Relaxed structures: PuIn3

One point defect at a time was put into PuIn3: In vacancy; Pu vacancy; In-on-Pu antisite. The perfect cell has 32 atoms. In each cell the atoms and the lattice relaxed.

A neutral In vacancy in PuIn3 (Pm-3m), 32-atom cell, spin-polarized, relaxed in PBEsol:
{"group": "P4/mmm", "cell": {"a": 9.115, "c": 9.13}, "sites": [["In", "1a", 0, 0, 0], ["In", "1b", 0, 0, 0.5], ["In", "1d", 0.5, 0.5, 0.5], ["In", "2e", 0, 0.5, 0.5], ["In", "2f", 0, 0.5, 0], ["In", "8s", 0, 0.2504, 0.2513], ["In", "8t", 0.2554, 0.5, 0.2464], ["Pu", "4j", 0.249, 0.249, 0], ["Pu", "4k", 0.2514, 0.2514, 0.5]]}

A neutral Pu vacancy in PuIn3 (Pm-3m), 32-atom cell, spin-polarized, relaxed in PBEsol:
{"group": "Pm-3m", "cell": {"a": 9.105}, "sites": [["In", "12i", 0, 0.243, 0.243], ["In", "12j", 0.2488, 0.2488, 0.5], ["Pu", "1b", 0.5, 0.5, 0.5], ["Pu", "3c", 0, 0.5, 0.5], ["Pu", "3d", 0, 0, 0.5]]}

A neutral In-on-Pu antisite in PuIn3 (Pm-3m), 32-atom cell, spin-polarized, relaxed in PBEsol:
{"group": "Pm-3m", "cell": {"a": 9.169}, "sites": [["In", "1a", 0, 0, 0], ["In", "12i", 0, 0.2498, 0.2498], ["In", "12j", 0.2501, 0.2501, 0.5], ["Pu", "1b", 0.5, 0.5, 0.5], ["Pu", "3c", 0, 0.5, 0.5], ["Pu", "3d", 0, 0, 0.5]]}
